Relaxed structures: CaCu2Al

In CaCu2Al, every Al atom was replaced by Ga or In. Each began in the structure of CaCu2Al, and the atoms and the lattice relaxed within its symmetry.

CaCu2Al (R-3m), relaxed in r2SCAN (our DFT code):
{"group": "R-3m", "cell": {"a": 4.223, "c": 14.978}, "sites": [["Al", "3b", 0, 0, 0.5], ["Ca", "3a", 0, 0, 0], ["Cu", "6c", 0, 0, 0.1906]]}

CaCu2Al (R-3m), relaxed in PBEsol+D3(BJ) (GPAW):
{"group": "R-3m", "cell": {"a": 4.172, "c": 14.228}, "sites": [["Al", "3b", 0, 0, 0.5], ["Ca", "3a", 0, 0, 0], ["Cu", "6c", 0, 0, 0.1959]]}

CaCu2Al (R-3m), relaxed in r2SCAN+D4 (our DFT code):
{"group": "R-3m", "cell": {"a": 4.211, "c": 14.85}, "sites": [["Al", "3b", 0, 0, 0.5], ["Ca", "3a", 0, 0, 0], ["Cu", "6c", 0, 0, 0.1913]]}

CaCu2Al (R-3m), relaxed in OFR2 (VASP):
{"group": "R-3m", "cell": {"a": 4.202, "c": 14.853}, "sites": [["Al", "3b", 0, 0, 0.5], ["Ca", "3a", 0, 0, 0], ["Cu", "6c", 0, 0, 0.1916]]}

CaCu2Al (R-3m), relaxed in HSE06 (our DFT code):
{"group": "R-3m", "cell": {"a": 4.274, "c": 14.995}, "sites": [["Al", "3b", 0, 0, 0.5], ["Ca", "3a", 0, 0, 0], ["Cu", "6c", 0, 0, 0.1915]]}

CaCu2Al (R-3m), relaxed in LDA (CP2K):
{"group": "R-3m", "cell": {"a": 4.165, "c": 14.52}, "sites": [["Al", "3b", 0, 0, 0.5], ["Ca", "3a", 0, 0, 0], ["Cu", "6c", 0, 0, 0.1931]]}

CaCu2Ga (R-3m), relaxed in PBEsol (our DFT code):
{"group": "R-3m", "cell": {"a": 4.179, "c": 14.678}, "sites": [["Ca", "3a", 0, 0, 0], ["Cu", "6c", 0, 0, 0.193], ["Ga", "3b", 0, 0, 0.5]]}

CaCu2Ga (R-3m), relaxed in PBEsol+D3(BJ) (GPAW):
{"group": "R-3m", "cell": {"a": 4.156, "c": 14.13}, "sites": [["Ca", "3a", 0, 0, 0], ["Cu", "6c", 0, 0, 0.197], ["Ga", "3b", 0, 0, 0.5]]}

CaCu2Ga (R-3m), relaxed in r2SCAN+D4 (our DFT code):
{"group": "R-3m", "cell": {"a": 4.184, "c": 14.738}, "sites": [["Ca", "3a", 0, 0, 0], ["Cu", "6c", 0, 0, 0.1925], ["Ga", "3b", 0, 0, 0.5]]}

CaCu2Ga (R-3m), relaxed in OFR2 (VASP):
{"group": "R-3m", "cell": {"a": 4.171, "c": 14.761}, "sites": [["Ca", "3a", 0, 0, 0], ["Cu", "6c", 0, 0, 0.1926], ["Ga", "3b", 0, 0, 0.5]]}

CaCu2Ga (R-3m), relaxed in HSE06 (our DFT code):
{"group": "R-3m", "cell": {"a": 4.255, "c": 14.938}, "sites": [["Ca", "3a", 0, 0, 0], ["Cu", "6c", 0, 0, 0.1928], ["Ga", "3b", 0, 0, 0.5]]}

CaCu2In (R-3m), relaxed in PBEsol (our DFT code):
{"group": "R-3m", "cell": {"a": 4.423, "c": 14.369}, "sites": [["Ca", "3a", 0, 0, 0], ["Cu", "6c", 0, 0, 0.197], ["In", "3b", 0, 0, 0.5]]}

CaCu2In (R-3m), relaxed in r2SCAN+D4 (our DFT code):
{"group": "R-3m", "cell": {"a": 4.433, "c": 14.549}, "sites": [["Ca", "3a", 0, 0, 0], ["Cu", "6c", 0, 0, 0.1955], ["In", "3b", 0, 0, 0.5]]}

CaCu2In (R-3m), relaxed in OFR2 (VASP):
{"group": "R-3m", "cell": {"a": 4.416, "c": 14.606}, "sites": [["Ca", "3a", 0, 0, 0], ["Cu", "6c", 0, 0, 0.1954], ["In", "3b", 0, 0, 0.5]]}

CaCu2In (R-3m), relaxed in HSE06 (our DFT code):
{"group": "R-3m", "cell": {"a": 4.498, "c": 14.736}, "sites": [["Ca", "3a", 0, 0, 0], ["Cu", "6c", 0, 0, 0.1963], ["In", "3b", 0, 0, 0.5]]}

CaCu2In (R-3m), relaxed in LDA (CP2K):
{"group": "R-3m", "cell": {"a": 4.394, "c": 13.922}, "sites": [["Ca", "3a", 0, 0, 0], ["Cu", "6c", 0, 0, 0.2002], ["In", "3b", 0, 0, 0.5]]}

CaCu2Ga (R-3m), held on the lattice of CaCu2Al, relaxed in r2SCAN (our DFT code):
{"group": "R-3m", "cell": {"a": 4.223, "c": 14.978}, "sites": [["Ca", "3a", 0, 0, 0], ["Cu", "6c", 0, 0, 0.1908], ["Ga", "3b", 0, 0, 0.5]]}

CaCu2Ga (R-3m), held on the lattice of CaCu2Al, relaxed in PBEsol (our DFT code):
{"group": "R-3m", "cell": {"a": 4.206, "c": 14.746}, "sites": [["Ca", "3a", 0, 0, 0], ["Cu", "6c", 0, 0, 0.1922], ["Ga", "3b", 0, 0, 0.5]]}

CaCu2Ga (R-3m), held on the lattice of CaCu2Al, relaxed in PBEsol+D3(BJ) (GPAW):
{"group": "R-3m", "cell": {"a": 4.172, "c": 14.228}, "sites": [["Ca", "3a", 0, 0, 0], ["Cu", "6c", 0, 0, 0.1962], ["Ga", "3b", 0, 0, 0.5]]}

CaCu2Ga (R-3m), held on the lattice of CaCu2Al, relaxed in r2SCAN+D4 (our DFT code):
{"group": "R-3m", "cell": {"a": 4.211, "c": 14.85}, "sites": [["Ca", "3a", 0, 0, 0], ["Cu", "6c", 0, 0, 0.1916], ["Ga", "3b", 0, 0, 0.5]]}

CaCu2Ga (R-3m), held on the lattice of CaCu2Al, relaxed in OFR2 (VASP):
{"group": "R-3m", "cell": {"a": 4.201, "c": 14.851}, "sites": [["Ca", "3a", 0, 0, 0], ["Cu", "6c", 0, 0, 0.1918], ["Ga", "3b", 0, 0, 0.5]]}

CaCu2Ga (R-3m), held on the lattice of CaCu2Al, relaxed in HSE06 (our DFT code):
{"group": "R-3m", "cell": {"a": 4.274, "c": 14.996}, "sites": [["Ca", "3a", 0, 0, 0], ["Cu", "6c", 0, 0, 0.1922], ["Ga", "3b", 0, 0, 0.5]]}
